Relaxed structures: Sn3Ge8Si

One point defect at a time was put into Sn3Ge8Si: Ge vacancy (site 8 of 8); Sn interstitial. The perfect cell has 36 atoms. Its lattice was held, and the atoms relaxed.

Sn3Ge8Si (Cm), relaxed in r2SCAN (our DFT code):
{"group": "Cm", "cell": {"a": 15.452, "b": 4.142, "c": 9.912, "beta": 106.04}, "sites": [["Ge", "2a", 0.0377, 0.5, 0.1252], ["Ge", "2a", 0.0785, 0, 0.6067], ["Ge", "2a", 0.1267, 0, 0.2068], ["Ge", "2a", 0.1878, 0, 0.4664], ["Ge", "2a", 0.2403, 0.5, 0.9104], ["Ge", "2a", 0.373, 0.5, 0.809], ["Ge", "2a", 0.4182, 0, 0.2436], ["Ge", "2a", 0.4704, 0, 0.8679], ["Si", "2a", 0.0916, 0.5, 0.7459], ["Sn", "2a", 0.2551, 0, 0.0758], ["Sn", "2a", 0.2921, 0.5, 0.5373], ["Sn", "2a", 0.4285, 0.5, 0.4052]]}

Sn3Ge8Si (Cm), relaxed in PBEsol (our DFT code):
{"group": "Cm", "cell": {"a": 15.409, "b": 4.14, "c": 9.886, "beta": 106.03}, "sites": [["Ge", "2a", 0.0382, 0.5, 0.1249], ["Ge", "2a", 0.0782, 0, 0.608], ["Ge", "2a", 0.1265, 0, 0.2071], ["Ge", "2a", 0.1874, 0, 0.4671], ["Ge", "2a", 0.2406, 0.5, 0.9104], ["Ge", "2a", 0.3735, 0.5, 0.8092], ["Ge", "2a", 0.4186, 0, 0.2435], ["Ge", "2a", 0.4705, 0, 0.8669], ["Si", "2a", 0.0915, 0.5, 0.7452], ["Sn", "2a", 0.2548, 0, 0.076], ["Sn", "2a", 0.2919, 0.5, 0.537], ["Sn", "2a", 0.4284, 0.5, 0.4046]]}

Sn3Ge8Si (Cm), relaxed in r2SCAN+D3(BJ) (our DFT code):
{"group": "Cm", "cell": {"a": 15.385, "b": 4.123, "c": 9.868, "beta": 106.05}, "sites": [["Ge", "2a", 0.0378, 0.5, 0.1249], ["Ge", "2a", 0.0784, 0, 0.6069], ["Ge", "2a", 0.1267, 0, 0.2068], ["Ge", "2a", 0.1876, 0, 0.4663], ["Ge", "2a", 0.2404, 0.5, 0.9103], ["Ge", "2a", 0.373, 0.5, 0.8091], ["Ge", "2a", 0.4184, 0, 0.2435], ["Ge", "2a", 0.4704, 0, 0.8677], ["Si", "2a", 0.0916, 0.5, 0.7459], ["Sn", "2a", 0.2551, 0, 0.076], ["Sn", "2a", 0.2921, 0.5, 0.5373], ["Sn", "2a", 0.4284, 0.5, 0.4052]]}

Sn3Ge8Si (Cm), relaxed in LDA (CP2K):
{"group": "Cm", "cell": {"a": 15.186, "b": 4.081, "c": 9.738, "beta": 106.06}, "sites": [["Ge", "2a", 0.0376, 0.5, 0.1253], ["Ge", "2a", 0.0786, 0, 0.606], ["Ge", "2a", 0.1266, 0, 0.2063], ["Ge", "2a", 0.1887, 0, 0.4663], ["Ge", "2a", 0.2405, 0.5, 0.9112], ["Ge", "2a", 0.3729, 0.5, 0.809], ["Ge", "2a", 0.418, 0, 0.2443], ["Ge", "2a", 0.47, 0, 0.8678], ["Si", "2a", 0.0914, 0.5, 0.7455], ["Sn", "2a", 0.255, 0, 0.0758], ["Sn", "2a", 0.2925, 0.5, 0.5372], ["Sn", "2a", 0.4283, 0.5, 0.4054]]}

A neutral Ge vacancy (site 8 of 8) in Sn3Ge8Si (Cm), 36-atom cell, relaxed in r2SCAN (our DFT code):
35
Lattice="-2.7311 0 9.5283 7.7258 -6.2125 -0.0058 7.7258 6.2125 -0.0058" pbc="T T T"
Sn 11.434 -2.02 0.64
Sn 3.7 0 0.643
Sn 11.434 2.02 0.64
Ge 7.906 0 1.05
Ge 7.868 -4.178 1.183
Ge 7.868 4.178 1.183
Ge 9.072 -2.027 1.907
Ge 1.362 0 1.911
Ge 9.072 2.027 1.907
Ge 5.758 0 2.239
Ge 5.682 -4.262 2.387
Ge 5.682 4.262 2.387
Sn 5.501 -2.073 3.79
Sn 5.501 2.073 3.79
Sn 12.891 0 4.16
Ge 9.491 -1.599 4.37
Ge 1.624 0 4.38
Ge 9.491 1.599 4.37
Sn 2.983 -2.247 4.998
Sn 2.983 2.247 4.998
Ge 7.356 -2.03 5.651
Ge 7.356 2.03 5.651
Ge -0.435 0 5.761
Si 7.18 -4.081 7.042
Si 7.026 0 6.992
Si 7.18 4.081 7.042
Sn 11.352 0 7.131
Ge 3.555 -2.085 7.581
Ge 3.555 2.085 7.581
Ge 4.839 0 8.126
Ge 4.962 -4.075 8.19
Ge 4.962 4.075 8.19
Ge 8.932 0 8.47
Ge 1.28 -2.1 8.631
Ge 1.28 2.1 8.631

A neutral Ge vacancy (site 8 of 8) in Sn3Ge8Si (Cm), 36-atom cell, relaxed in PBEsol (our DFT code):
35
Lattice="-2.7229 0 9.5031 7.7043 -6.2107 -0.0053 7.7043 6.2107 -0.0053" pbc="T T T"
Sn 11.391 -2.022 0.642
Sn 3.686 0 0.644
Sn 11.391 2.022 0.642
Ge 7.893 0 1.035
Ge 7.842 -4.176 1.182
Ge 7.842 4.176 1.182
Ge 9.04 -2.024 1.92
Ge 1.354 0 1.908
Ge 9.04 2.024 1.92
Ge 5.747 0 2.232
Ge 5.658 -4.277 2.39
Ge 5.658 4.277 2.39
Sn 5.498 -2.076 3.783
Sn 5.498 2.076 3.783
Sn 12.758 0 4.168
Ge 9.515 -1.53 4.374
Ge 1.612 0 4.372
Ge 9.515 1.53 4.374
Sn 2.971 -2.258 4.978
Sn 2.971 2.258 4.978
Ge 7.363 -2.028 5.634
Ge 7.363 2.028 5.634
Ge -0.471 0 5.73
Si 7.166 -4.082 7.014
Si 7.011 0 6.968
Si 7.166 4.082 7.014
Sn 11.307 0 7.106
Ge 3.55 -2.089 7.554
Ge 3.55 2.089 7.554
Ge 4.826 0 8.088
Ge 4.954 -4.075 8.162
Ge 4.954 4.075 8.162
Ge 8.907 0 8.453
Ge 1.281 -2.098 8.608
Ge 1.281 2.098 8.608

A neutral Ge vacancy (site 8 of 8) in Sn3Ge8Si (Cm), 36-atom cell, relaxed in r2SCAN+D3(BJ) (our DFT code):
35
Lattice="-2.7205 0 9.4861 7.6927 -6.1839 -0.0067 7.6927 6.1839 -0.0067" pbc="T T T"
Sn 11.383 -2.011 0.636
Sn 3.682 0 0.641
Sn 11.383 2.011 0.636
Ge 7.876 0 1.042
Ge 7.832 -4.16 1.177
Ge 7.832 4.16 1.177
Ge 9.033 -2.021 1.897
Ge 1.356 0 1.903
Ge 9.033 2.021 1.897
Ge 5.736 0 2.225
Ge 5.656 -4.244 2.375
Ge 5.656 4.244 2.375
Sn 5.478 -2.063 3.771
Sn 5.478 2.063 3.771
Sn 12.827 0 4.141
Ge 9.457 -1.594 4.351
Ge 1.614 0 4.36
Ge 9.457 1.594 4.351
Sn 2.972 -2.231 4.975
Sn 2.972 2.231 4.975
Ge 7.325 -2.023 5.624
Ge 7.325 2.023 5.624
Ge -0.436 0 5.735
Si 7.148 -4.063 7.009
Si 6.994 0 6.957
Si 7.148 4.063 7.009
Sn 11.299 0 7.101
Ge 3.54 -2.074 7.548
Ge 3.54 2.074 7.548
Ge 4.819 0 8.088
Ge 4.939 -4.056 8.154
Ge 4.939 4.056 8.154
Ge 8.892 0 8.431
Ge 1.275 -2.089 8.592
Ge 1.275 2.089 8.592

A neutral Ge vacancy (site 8 of 8) in Sn3Ge8Si (Cm), 36-atom cell, relaxed in LDA (CP2K):
35
Lattice="-2.6853 0 9.3602 7.5929 -6.121 -0.0067 7.5929 6.121 -0.0067" pbc="T T T"
Sn 11.233 -1.994 0.625
Sn 3.634 0 0.632
Sn 11.233 1.994 0.625
Ge 7.772 0 1.034
Ge 7.726 -4.118 1.165
Ge 7.726 4.118 1.165
Ge 8.92 -1.995 1.882
Ge 1.337 0 1.871
Ge 8.92 1.995 1.882
Ge 5.652 0 2.204
Ge 5.571 -4.202 2.351
Ge 5.571 4.202 2.351
Sn 5.409 -2.044 3.725
Sn 5.409 2.044 3.725
Sn 12.613 0 4.088
Ge 9.375 -1.542 4.307
Ge 1.598 0 4.298
Ge 9.375 1.542 4.307
Sn 2.943 -2.211 4.908
Sn 2.943 2.211 4.908
Ge 7.246 -1.999 5.538
Ge 7.246 1.999 5.538
Ge -0.449 0 5.635
Si 7.054 -4.023 6.906
Si 6.904 0 6.863
Si 7.054 4.023 6.906
Sn 11.141 0 6.994
Ge 3.491 -2.054 7.445
Ge 3.491 2.054 7.445
Ge 4.868 -4.018 8.041
Ge 4.752 0 7.981
Ge 4.868 4.018 8.041
Ge 8.779 0 8.329
Ge 1.256 -2.066 8.484
Ge 1.256 2.066 8.484

A neutral Sn interstitial in Sn3Ge8Si (Cm), 36-atom cell, relaxed in r2SCAN (our DFT code):
37
Lattice="-2.7311 0 9.5283 7.7258 -6.2125 -0.0058 7.7258 6.2125 -0.0058" pbc="T T T"
Sn 11.492 -2.071 0.739
Sn 3.694 -0.006 0.666
Sn 11.419 2.077 0.66
Ge 8.02 -4.121 1.146
Ge 8.02 -0.02 1.146
Ge 7.939 4.142 1.306
Ge 1.368 0.007 1.943
Ge 9.094 2.064 1.937
Ge 9.136 -2.071 1.958
Ge 5.813 -4.019 2.183
Ge 5.813 -0.123 2.183
Ge 5.766 4.142 2.428
Sn 13.225 0.198 3.782
Sn 5.499 1.873 3.787
Sn 5.516 -2.071 3.859
Ge 9.365 -2.071 4.431
Ge 1.528 -0.11 4.408
Ge 9.254 2.181 4.403
Sn 3.056 -2.071 5.14
Sn 10.666 0.138 5.104
Sn 2.941 1.933 5.109
Sn 4.885 4.142 5.58
Ge 7.286 -2.071 5.772
Ge -0.481 0.038 5.845
Ge 7.245 2.032 5.84
Si 7.135 -4.098 7.102
Si 7.135 -0.044 7.102
Si 7.12 4.142 7.184
Ge 3.62 -2.071 7.712
Ge 11.31 0.035 7.734
Ge 3.585 2.035 7.74
Ge 4.949 -4.121 8.238
Ge 4.949 -0.021 8.238
Ge 4.916 4.142 8.407
Ge 1.308 -2.071 8.65
Ge 8.973 -0.017 8.672
Ge 1.247 2.088 8.678

A neutral Sn interstitial in Sn3Ge8Si (Cm), 36-atom cell, relaxed in PBEsol (our DFT code):
37
Lattice="-2.7229 0 9.5031 7.7043 -6.2107 -0.0053 7.7043 6.2107 -0.0053" pbc="T T T"
Sn 3.657 -0.011 0.66
Sn 11.361 2.081 0.655
Sn 11.466 -2.07 0.762
Ge 8.012 -4.107 1.132
Ge 8.012 -0.034 1.132
Ge 7.9 4.14 1.297
Ge 1.342 0.006 1.942
Ge 9.046 2.064 1.937
Ge 9.117 -2.07 1.969
Ge 5.797 -3.976 2.136
Ge 5.797 -0.165 2.136
Ge 5.746 4.14 2.467
Sn 13.191 0.251 3.772
Sn 5.487 1.819 3.777
Sn 5.51 -2.07 3.867
Ge 9.356 -2.07 4.435
Ge 1.495 -0.134 4.399
Ge 9.199 2.205 4.393
Sn 3.051 -2.07 5.139
Sn 10.632 0.168 5.089
Sn 2.928 1.902 5.094
Sn 4.854 4.14 5.506
Ge 7.283 -2.07 5.775
Ge -0.499 0.039 5.845
Ge 7.205 2.031 5.839
Si 7.137 -4.094 7.097
Si 7.137 -0.047 7.097
Si 7.084 4.14 7.174
Ge 3.632 -2.07 7.702
Ge 11.291 0.046 7.701
Ge 3.586 2.024 7.706
Ge 4.961 -4.119 8.212
Ge 4.961 -0.022 8.212
Ge 4.884 4.14 8.371
Ge 1.312 -2.07 8.614
Ge 8.972 -0.024 8.657
Ge 1.268 2.094 8.662

A neutral Sn interstitial in Sn3Ge8Si (Cm), 36-atom cell, relaxed in r2SCAN+D3(BJ) (our DFT code):
37
Lattice="-2.7205 0 9.4861 7.6927 -6.1839 -0.0067 7.6927 6.1839 -0.0067" pbc="T T T"
Sn 11.448 -2.061 0.738
Sn 3.675 -0.008 0.659
Sn 11.368 2.069 0.652
Ge 7.989 -4.102 1.138
Ge 7.989 -0.021 1.138
Ge 7.9 4.123 1.303
Ge 9.103 -2.061 1.948
Ge 1.363 0.005 1.935
Ge 9.056 2.056 1.928
Ge 5.789 -3.998 2.163
Ge 5.789 -0.125 2.163
Ge 5.74 4.123 2.429
Sn 5.491 -2.061 3.837
Sn 13.167 0.209 3.766
Sn 5.475 1.853 3.772
Ge 9.322 -2.061 4.411
Ge 1.512 -0.111 4.391
Ge 9.205 2.173 4.384
Sn 3.042 -2.061 5.113
Sn 10.619 0.141 5.08
Sn 2.927 1.92 5.086
Sn 4.861 4.123 5.551
Ge 7.251 -2.061 5.745
Ge -0.484 0.038 5.825
Ge 7.209 2.023 5.819
Si 7.105 -4.076 7.07
Si 7.105 -0.046 7.07
Si 7.085 4.123 7.156
Ge 3.61 -2.061 7.673
Ge 11.262 0.038 7.7
Ge 3.569 2.023 7.707
Ge 4.932 -4.101 8.199
Ge 4.932 -0.022 8.199
Ge 4.893 4.123 8.371
Ge 1.307 -2.061 8.604
Ge 8.937 -0.019 8.631
Ge 1.244 2.08 8.638

A neutral Sn interstitial in Sn3Ge8Si (Cm), 36-atom cell, relaxed in LDA (CP2K):
37
Lattice="-2.6853 0 9.3602 7.5929 -6.121 -0.0067 7.5929 6.121 -0.0067" pbc="T T T"
Sn 11.292 -2.04 0.713
Sn 3.622 -0.004 0.661
Sn 11.215 2.044 0.654
Ge 7.881 -4.052 1.123
Ge 7.881 -0.029 1.123
Ge 7.791 4.081 1.288
Ge 8.988 -2.04 1.913
Ge 1.333 0.011 1.9
Ge 8.926 2.03 1.894
Ge 5.708 -3.946 2.143
Ge 5.708 -0.135 2.143
Ge 5.645 4.081 2.392
Sn 12.996 0.203 3.71
Sn 5.403 1.837 3.717
Sn 5.425 -2.04 3.802
Ge 9.231 -2.04 4.344
Ge 1.503 -0.13 4.324
Ge 9.096 2.171 4.317
Sn 10.483 0.161 5.004
Sn 2.89 1.879 5.011
Sn 3.019 -2.04 5.055
Sn 4.762 4.081 5.477
Ge 7.187 -2.04 5.664
Ge -0.475 0.029 5.734
Ge 7.118 2.012 5.727
Si 7.02 -4.046 6.973
Si 7.02 -0.035 6.973
Si 7.005 4.081 7.072
Ge 3.564 -2.04 7.581
Ge 11.112 0.046 7.593
Ge 3.519 1.994 7.6
Ge 4.869 -4.063 8.091
Ge 4.869 -0.018 8.091
Ge 4.811 4.081 8.265
Ge 1.296 -2.04 8.523
Ge 8.823 -0.011 8.527
Ge 1.23 2.051 8.534
